Relaxed structures: Hf5Pd

In Hf5Pd, a fraction x of the Pd atoms was replaced by Ni. Every composition used one cell of 12 atoms with 2 of these sites, and the atoms and the lattice relaxed.

Hf5Pd (P2/m), relaxed in r2SCAN (VASP):
{"group": "P2/m", "cell": {"a": 4.908, "b": 3.33, "c": 7.96, "beta": 107.9}, "sites": [["Hf", "1a", 0, 0, 0], ["Hf", "2m", 0.3532, 0, 0.7048], ["Hf", "2n", 0.1802, 0.5, 0.3621], ["Pd", "1e", 0.5, 0.5, 0]]}

Hf5Pd (P2/m), relaxed in PBEsol (VASP):
{"group": "P2/m", "cell": {"a": 4.895, "b": 3.271, "c": 7.872, "beta": 108.11}, "sites": [["Hf", "1a", 0, 0, 0], ["Hf", "2m", 0.3503, 0, 0.7004], ["Hf", "2n", 0.1785, 0.5, 0.3571], ["Pd", "1e", 0.5, 0.5, 0]]}

Hf10NiPd (C2/m), unstable to distortion according to a learned potential, relaxed in PBEsol (VASP):
{"group": "C2/m", "cell": {"a": 9.748, "b": 6.49, "c": 7.881, "beta": 107.99}, "sites": [["Hf", "4e", 0.25, 0.25, 0], ["Hf", "4i", 0.1562, 0.5, 0.6361], ["Hf", "4i", 0.1625, 0, 0.6373], ["Hf", "8j", 0.0717, 0.2372, 0.2878], ["Ni", "2a", 0, 0, 0], ["Pd", "2b", 0, 0.5, 0]]}

Hf5Ni (P2/m), relaxed in r2SCAN (VASP):
{"group": "P2/m", "cell": {"a": 4.908, "b": 3.211, "c": 8.032, "beta": 107.7}, "sites": [["Hf", "1a", 0, 0, 0], ["Hf", "2m", 0.3653, 0, 0.7307], ["Hf", "2n", 0.188, 0.5, 0.376], ["Ni", "1e", 0.5, 0.5, 0]]}

Hf5Ni (P2/m), relaxed in PBEsol (VASP):
{"group": "P2/m", "cell": {"a": 4.889, "b": 3.173, "c": 7.926, "beta": 107.87}, "sites": [["Hf", "1a", 0, 0, 0], ["Hf", "2m", 0.3631, 0, 0.7266], ["Hf", "2n", 0.1864, 0.5, 0.3724], ["Ni", "1e", 0.5, 0.5, 0]]}
